Computed properties of Co3PbN (Pm-3m)

Co3PbN was derived from Co3CdN (Pm-3m) by replacing Cd by Pb.

How was it computed?
The geometry is from PBEsol (VASP, 520 eV cutoff) under symmetry constraints. Values from the machine-learned potential PET-OMat-S follow a separate relaxation.

Computing times, on virtual CPUs of a shared server
Method | k-points | One run
PBEsol (VASP) | 10×10×10 | 74 s on 1 CPU
r2SCAN (VASP) | 10×10×10 | 74 s on 6 CPUs
PET-OMat-S | n/a | under 1 s on 1 CPU
One run is the wall time to compute the 5-atom cell from scratch, at fixed geometry with those k-points, plus any analysis of its bands, orbitals and charges, which differs between methods.

The plasma energy is the unscreened one, from the bands' slopes on the Fermi surface, which was sampled on a fine grid of its own, and not on the k-mesh. It is not the plasmon's energy, which is shifted by transitions between bands. Among metals that have been measured, Drude fits to optical data mostly come within 10% of such values for simple and noble metals. They are up to about 40% lower for transition metals and their compounds, and lower still for strongly correlated ones. Spin-orbit coupling can matter with Pb: in tests on metals with 5d elements, it lowered the plasma energy by 5% typically and 17% at most. Bulk Co3PbN was computed with parallel spins. At its relaxed geometry under PBEsol, the lower of two antiparallel starts ends about 35 meV per magnetic atom higher, and no other order was tried.

What does the calculation predict?
Formation energy (eV/atom): PBEsol gives 0.108, PET-OMat-S gives 0.189
Spin moment per atom (μB): PBEsol gives 0.59
Volume per atom (Å³): PBEsol gives 11.49, PET-OMat-S gives 12.19
Drude plasma energy (mean over directions), in eV: PBEsol gives 3.17

It has no band gap in PBEsol, and the states at the Fermi level are mainly Co d. r2SCAN in the program VASP disagrees on the spin moment per atom, giving 0.84 μB. Local-orbital PBE in the program CP2K disagrees on the spin moment per atom, giving 0.79 μB.

What is known of its stability?
At 0 K, PBEsol finds no imaginary vibration at the zone centre. In PBEsol it is unstable against its elements.

Where are the atoms?
The crystal is cubic (Pm-3m). Its primitive cell in JSON:
{"lattice_angstrom": [[3.859, 0.0, 0.0], [0.0, 3.859, 0.0], [0.0, 0.0, 3.859]], "species": ["N", "Co", "Co", "Co", "Pb"], "fractional": [[0.5, 0.5, 0.5], [0.5, 0.5, 0.0], [0.5, 0.0, 0.5], [0.0, 0.5, 0.5], [0.0, 0.0, 0.0]]}